Relaxed structures: ZrTi2VN4

Films of ZrTi2VN4 with (11-20) faces were cut to different thicknesses. Each has the bulk's composition, and bare surfaces. Indices refer to the conventional cell of the ordered crystal (R-3m). The in-plane lattice was held at the bulk's, and all atoms relaxed.

ZrTi2VN4 (R-3m), relaxed in PBEsol:
{"group": "R-3m", "cell": {"a": 3.014, "c": 29.527}, "sites": [["N", "6c", 0, 0, 0.128], ["N", "6c", 0, 0, 0.3813], ["Ti", "6c", 0, 0, 0.2454], ["V", "3b", 0, 0, 0.5], ["Zr", "3a", 0, 0, 0]]}

The (11-20) surface of ZrTi2VN4 (R-3m), 4.5 Å film, relaxed in r2SCAN:
24
Lattice="10.0657 -0.0007 0 -0.915 5.1774 0 0 0 16.0137" pbc="T T F"
N 8.579 0.555 6.477
Zr -0.458 2.589 6.456
N 0.572 4.622 6.477
Ti 2.344 1.403 6.644
N 5.878 1.858 6.6
N 3.273 3.319 6.6
Ti 6.807 3.774 6.644
V 5.033 0 6.897
Zr 0 0 8.007
N 3.569 0.759 8.007
Ti 7.279 1.205 8.007
N 0.981 2.026 8.007
V 4.575 2.588 8.007
N 8.169 3.151 8.007
Ti 1.872 3.971 8.007
N 5.582 4.418 8.007
V 5.033 0 9.117
Ti 2.344 1.403 9.369
N 5.878 1.858 9.414
N 3.273 3.319 9.414
Ti 6.807 3.774 9.369
N 8.579 0.555 9.537
N 0.572 4.622 9.537
Zr -0.458 2.589 9.558

The (11-20) surface of ZrTi2VN4 (R-3m), 4.5 Å film, relaxed in PBEsol:
24
Lattice="9.9951 -0.0007 0 -0.9086 5.141 0 0 0 16.0137" pbc="T T F"
N 8.509 0.547 6.476
Zr -0.454 2.571 6.481
N 0.577 4.593 6.476
N 5.829 1.84 6.59
N 3.258 3.301 6.59
Ti 2.34 1.384 6.659
Ti 6.747 3.756 6.659
V 4.998 0 6.87
Zr 0 0 8.007
N 3.578 0.735 8.007
Ti 7.23 1.203 8.007
N 0.981 2.009 8.007
V 4.543 2.57 8.007
N 8.106 3.132 8.007
Ti 1.857 3.937 8.007
N 5.508 4.405 8.007
V 4.998 0 9.144
Ti 2.34 1.384 9.355
N 5.829 1.84 9.424
N 3.258 3.301 9.424
Ti 6.747 3.756 9.355
N 8.509 0.547 9.538
Zr -0.454 2.571 9.533
N 0.577 4.593 9.538

The (11-20) surface of ZrTi2VN4 (R-3m), 6.0 Å film, relaxed in r2SCAN:
32
Lattice="10.0657 -0.0007 0 -0.915 5.1774 0 0 0 17.5206" pbc="T T F"
Zr -0.458 2.589 6.353
N 8.574 0.583 6.475
N 0.577 4.593 6.475
N 5.88 1.872 6.567
N 3.27 3.305 6.567
Ti 2.369 1.407 6.683
Ti 6.782 3.77 6.683
V 5.033 0 6.914
V 4.575 2.588 7.809
Zr 0 0 7.941
Ti 7.269 1.226 7.875
N 0.997 2.018 7.935
N 8.154 3.158 7.935
Ti 1.882 3.95 7.875
N 3.67 0.72 8.021
N 5.481 4.456 8.021
N 5.938 1.867 9.499
N 3.212 3.309 9.499
N 8.612 0.57 9.585
Ti 2.339 1.362 9.645
Zr -0.458 2.589 9.58
Ti 6.811 3.815 9.645
N 0.539 4.607 9.585
V 5.033 0 9.712
V 4.575 2.588 10.607
Ti 7.239 1.181 10.838
Ti 1.911 3.995 10.838
N 3.728 0.716 10.954
N 1.034 2.004 11.045
N 8.117 3.172 11.045
N 5.423 4.461 10.954
Zr 0 0 11.167

The (11-20) surface of ZrTi2VN4 (R-3m), 6.0 Å film, relaxed in PBEsol:
32
Lattice="9.9951 -0.0007 0 -0.9086 5.141 0 0 0 17.5206" pbc="T T F"
Zr -0.454 2.571 6.421
N 8.502 0.573 6.474
N 0.585 4.567 6.474
N 5.825 1.857 6.576
N 3.262 3.283 6.576
Ti 2.378 1.372 6.696
Ti 6.708 3.768 6.696
V 4.998 0 6.91
Zr 0 0 7.944
Ti 7.215 1.23 7.899
N 0.999 1.998 7.93
V 4.543 2.57 7.873
N 8.088 3.142 7.93
Ti 1.871 3.911 7.899
N 3.651 0.705 8.036
N 5.436 4.435 8.036
N 5.89 1.864 9.485
N 3.196 3.276 9.485
V 4.998 0 9.648
N 8.542 0.572 9.591
Ti 2.325 1.34 9.621
Zr -0.454 2.571 9.576
Ti 6.761 3.8 9.621
N 0.545 4.568 9.591
V 4.543 2.57 10.61
Ti 7.163 1.198 10.824
Ti 1.924 3.942 10.824
N 3.716 0.712 10.944
N 5.371 4.428 10.944
N 1.039 1.996 11.046
N 8.047 3.144 11.046
Zr 0 0 11.1

The (11-20) surface of ZrTi2VN4 (R-3m), 7.5 Å film, relaxed in r2SCAN:
40
Lattice="10.0657 -0.0007 0 -0.915 5.1774 0 0 0 19.0275" pbc="T T F"
Zr -0.458 2.589 6.37
N 8.549 0.584 6.455
N 0.602 4.593 6.455
N 5.861 1.877 6.585
N 3.289 3.3 6.585
Ti 2.401 1.401 6.671
Ti 6.75 3.776 6.671
V 5.033 0 6.882
Zr 0 0 7.835
Ti 7.266 1.221 7.871
N 1.018 2.006 7.931
V 4.575 2.588 7.861
N 8.133 3.17 7.931
Ti 1.885 3.956 7.871
N 3.69 0.695 8.031
N 5.46 4.482 8.031
V 5.033 0 9.514
N 8.596 0.58 9.514
Ti 2.384 1.383 9.514
N 5.899 1.905 9.514
Zr -0.458 2.589 9.514
N 3.252 3.271 9.514
Ti 6.766 3.793 9.514
N 0.554 4.597 9.514
N 3.69 0.695 10.997
N 5.46 4.482 10.997
N 1.018 2.006 11.097
N 8.133 3.17 11.097
Zr 0 0 11.192
Ti 7.266 1.221 11.156
V 4.575 2.588 11.166
Ti 1.885 3.956 11.156
V 5.033 0 12.145
Ti 2.401 1.401 12.356
N 5.861 1.877 12.442
N 3.289 3.3 12.442
Ti 6.75 3.776 12.356
N 8.549 0.584 12.573
N 0.602 4.593 12.573
Zr -0.458 2.589 12.657

The (11-20) surface of ZrTi2VN4 (R-3m), 7.5 Å film, relaxed in PBEsol:
40
Lattice="9.9951 -0.0007 0 -0.9086 5.141 0 0 0 19.0275" pbc="T T F"
Zr -0.454 2.571 6.429
N 8.479 0.566 6.459
N 0.608 4.575 6.459
N 5.816 1.859 6.59
N 3.27 3.281 6.59
Ti 2.392 1.363 6.689
Ti 6.694 3.777 6.689
V 4.998 0 6.889
Zr 0 0 7.859
Ti 7.212 1.222 7.894
N 1.02 1.99 7.939
V 4.543 2.57 7.872
N 8.067 3.15 7.939
Ti 1.875 3.918 7.894
N 3.672 0.691 8.049
N 5.414 4.449 8.049
V 4.998 0 9.514
N 8.522 0.577 9.514
Ti 2.355 1.369 9.514
N 5.844 1.892 9.514
Zr -0.454 2.571 9.514
N 3.242 3.249 9.514
Ti 6.731 3.771 9.514
N 0.564 4.563 9.514
N 3.672 0.691 10.978
N 5.414 4.449 10.978
Ti 7.212 1.222 11.134
N 1.02 1.99 11.088
N 8.067 3.15 11.088
Ti 1.875 3.918 11.134
Zr 0 0 11.168
V 4.543 2.57 11.155
V 4.998 0 12.138
Ti 2.392 1.363 12.339
Ti 6.694 3.777 12.339
N 5.816 1.859 12.438
N 3.27 3.281 12.438
N 8.479 0.566 12.569
Zr -0.454 2.571 12.599
N 0.608 4.575 12.569
